Eu2HfZrP4 (P2/m)

Eu2HfZrP4 was built from Sr2HfZrP4 (P2/m) by replacing Sr by Eu.

How was it computed?
We optimised the atoms and lattice with plane-wave PBEsol in our DFT code, keeping the symmetry. We then ran PBEsol+U (VASP; U = 6 eV on Eu f) on the result. For comparison we relaxed it with the hybrid HSE06 (our DFT code).

Computing times, on virtual CPUs of a shared AMD EPYC server
Method | k-points | One run
PBEsol (our DFT code) | 6×9×5 | 1.8 min on 1 CPU
PBEsol+U (VASP) | 6×9×5 | not given
r2SCAN (our DFT code) | 6×9×5 | 72 s on 2 CPUs
HSE06 (our DFT code) | 5×7×4 | 66 s on 8 CPUs
One run is the wall time to compute the 8-atom cell from scratch, at fixed geometry with those k-points, plus any analysis of its bands, orbitals and charges, which differs between methods.

The formation energy's elemental references include orthorhombic P. PBEsol: Without U the 4f levels lie too near the Fermi level. HSE06: An open 4f shell can settle in one of several states, which need not be the lowest. PBEsol+U: An open 4f shell can settle in one of several states. HSE06 tends to make a metal's bands too wide and its moments too large, so a GGA is often nearer to measurement. The density of states is a broadened average over interpolated bands, and can be 20% or more from the value at the Fermi level itself. Bulk Eu2HfZrP4 was computed with parallel spins. At its relaxed geometry under PBEsol, the lower of two antiparallel starts ends about 20 meV per magnetic atom lower, so the moment, gap and stability given are not the ground state's.

Where are the atoms?
Monoclinic, P2/m (No. 10), with a = 6.616 Å, b = 3.821 Å, c = 6.824 Å, β = 108.9°
P 2m (0.240, 0, 0.725), 2n (0.256, 1/2, 0.273)
Eu 1a (0, 0, 0), 1e (1/2, 1/2, 0)
Zr 1g (1/2, 0, 1/2)
Hf 1f (0, 1/2, 1/2)

What does the calculation predict?
Property | PBEsol | HSE06 | PBEsol+U
Formation energy (eV/atom) | −1.442 | −1.428 | n/a
Spin moment per atom (μB) | 1.67 | 1.74 | 1.72
Volume per atom (Å³) | 20.40 | 21.96 | n/a
Bulk modulus (GPa) | 96 | n/a | n/a
Density of states at E_F (states/eV per atom) | 1.29 | 0.11 | 0.23
Shear modulus (GPa) | 64 | n/a | n/a

It has no band gap in PBEsol, and the states at the Fermi level are mainly Eu f. It has none in HSE06 either.

What is known of its stability?
At 0 K, PBEsol finds no imaginary vibration at the zone centre.